SrTeO3 (P21/m)

SrTeO3 was modelled from BaTeO3 (P21/m) by replacing Ba by Sr.

How was it computed?
The geometry is from PBEsol (VASP, 520 eV cutoff) under symmetry constraints. Single-point runs followed with the hybrid HSE06 (VASP).

Computing times, on virtual CPUs of a shared Intel Xeon server
Method | k-points | One run
PBEsol (VASP) | 6×5×4 | 2.2 min on 1 CPU
r2SCAN (VASP) | 6×5×4 | 3.3 min on 2 CPUs
HSE06 (VASP) | 4×3×2 | 3.3 min on 6 CPUs
One run is the wall time to compute the 10-atom cell from scratch, at fixed geometry with those k-points, plus any analysis of its bands, orbitals and charges, which differs between methods.

A machine-learned potential finds that this structure, once disturbed, distorts and gains at least 21 meV per atom. Spin-orbit coupling is left out of the properties listed below, though the crystal holds Te.

What does the calculation predict?
Band gap (eV): PBEsol gives 1.54, HSE06 gives 2.41
Formation energy (eV/atom): PBEsol gives −2.018
Volume per atom (Å³): PBEsol gives 16.17
Bulk modulus (GPa): PBEsol gives 56

In PBEsol the gap is nearly direct; the valence edge is mainly O p and Te p; the conduction edge is mainly O p and Te p. In GPAW, PBEsol gives a band gap of 1.73 eV.

What is known of its stability?
At 0 K, PBEsol finds it unstable, with imaginary vibration at the zone centre (down to 46i cm⁻¹).

Where are the atoms?
The crystal is monoclinic (P21/m). Its primitive cell in JSON:
{"lattice_angstrom": [[4.2275, 0.0, 0.0022], [0.0, 5.7838, 0.0], [-1.8263, 0.0, 6.6104]], "species": ["O", "O", "O", "O", "O", "O", "Te", "Te", "Sr", "Sr"], "fractional": [[0.1785, 0.4922, 0.3315], [0.8215, 0.9922, 0.6685], [0.8215, 0.5078, 0.6685], [0.1785, 0.0078, 0.3315], [0.6082, 0.25, 0.1076], [0.3918, 0.75, 0.8924], [0.9207, 0.75, 0.86], [0.0793, 0.25, 0.14], [0.6706, 0.75, 0.3308], [0.3294, 0.25, 0.6692]]}